Relaxed structures: LaPd2As2

Films of LaPd2As2 with (100) faces were cut to different thicknesses. Each has the bulk's composition, and bare surfaces. Indices refer to the conventional cell of the ordered crystal (I4/mmm). The in-plane lattice was held at the bulk's, and all atoms relaxed.

The (100) surface of LaPd2As2 (I4/mmm), 6.4 Å film, relaxed in LDA:
15
Lattice="4.2463 0 0 0 10.2872 0 0 0 17.2463" pbc="T T F"
As 2.123 1.242 6.338
As 2.123 9.046 6.338
Pd 0 2.4 6.687
La 2.123 5.144 6.74
Pd 0 7.887 6.687
La 0 0 8.623
Pd 2.123 2.437 8.623
As 0 3.856 8.623
As 0 6.432 8.623
Pd 2.123 7.85 8.623
La 2.123 5.144 10.506
Pd 0 2.4 10.559
Pd 0 7.887 10.559
As 2.123 1.242 10.908
As 2.123 9.046 10.908

The (100) surface of LaPd2As2 (I4/mmm), 8.5 Å film, relaxed in LDA:
20
Lattice="4.2463 0 0 0 10.2872 0 0 0 19.3695" pbc="T T F"
As 2.123 1.267 6.279
As 2.123 9.02 6.279
Pd 0 2.395 6.704
Pd 0 7.892 6.704
La 2.123 5.144 6.763
La 0 0 8.6
Pd 2.123 2.503 8.552
As 0 3.872 8.643
As 0 6.416 8.643
Pd 2.123 7.784 8.552
As 2.123 1.272 10.727
As 2.123 9.015 10.727
Pd 0 2.641 10.817
La 2.123 5.144 10.77
Pd 0 7.646 10.817
La 0 0 12.607
Pd 2.123 2.749 12.665
Pd 2.123 7.538 12.665
As 0 3.876 13.091
As 0 6.411 13.091

The (100) surface of LaPd2As2 (I4/mmm), 10.6 Å film, relaxed in LDA:
25
Lattice="4.2463 0 0 0 10.2872 0 0 0 21.4926" pbc="T T F"
As 2.123 1.254 6.279
As 2.123 9.033 6.279
Pd 0 2.377 6.694
Pd 0 7.911 6.694
La 2.123 5.144 6.777
La 0 0 8.608
Pd 2.123 2.468 8.582
As 0 3.865 8.607
As 0 6.422 8.607
Pd 2.123 7.819 8.582
As 2.123 1.234 10.746
Pd 0 2.591 10.746
La 2.123 5.144 10.746
Pd 0 7.696 10.746
As 2.123 9.053 10.746
La 0 0 12.885
Pd 2.123 2.468 12.911
As 0 3.865 12.886
As 0 6.422 12.886
Pd 2.123 7.819 12.911
La 2.123 5.144 14.716
Pd 0 2.377 14.798
Pd 0 7.911 14.798
As 2.123 1.254 15.214
As 2.123 9.033 15.214

The (100) surface of LaPd2As2 (I4/mmm), 12.7 Å film, relaxed in LDA:
30
Lattice="4.2463 0 0 0 10.2872 0 0 0 23.6158" pbc="T T F"
As 2.123 1.244 6.297
As 2.123 9.043 6.297
Pd 0 2.367 6.69
Pd 0 7.921 6.69
La 2.123 5.144 6.78
La 0 0 8.637
Pd 2.123 2.49 8.564
As 0 3.862 8.619
As 0 6.426 8.619
Pd 2.123 7.797 8.564
As 2.123 1.241 10.716
As 2.123 9.046 10.716
Pd 0 2.59 10.781
La 2.123 5.144 10.755
Pd 0 7.697 10.781
Pd 2.123 2.554 12.835
Pd 2.123 7.733 12.835
La 0 0 12.861
As 0 3.903 12.9
As 0 6.385 12.9
As 2.123 1.282 14.997
La 2.123 5.144 14.979
As 2.123 9.005 14.997
Pd 0 2.654 15.052
Pd 0 7.633 15.052
La 0 0 16.836
Pd 2.123 2.777 16.926
Pd 2.123 7.51 16.926
As 0 3.9 17.319
As 0 6.388 17.319
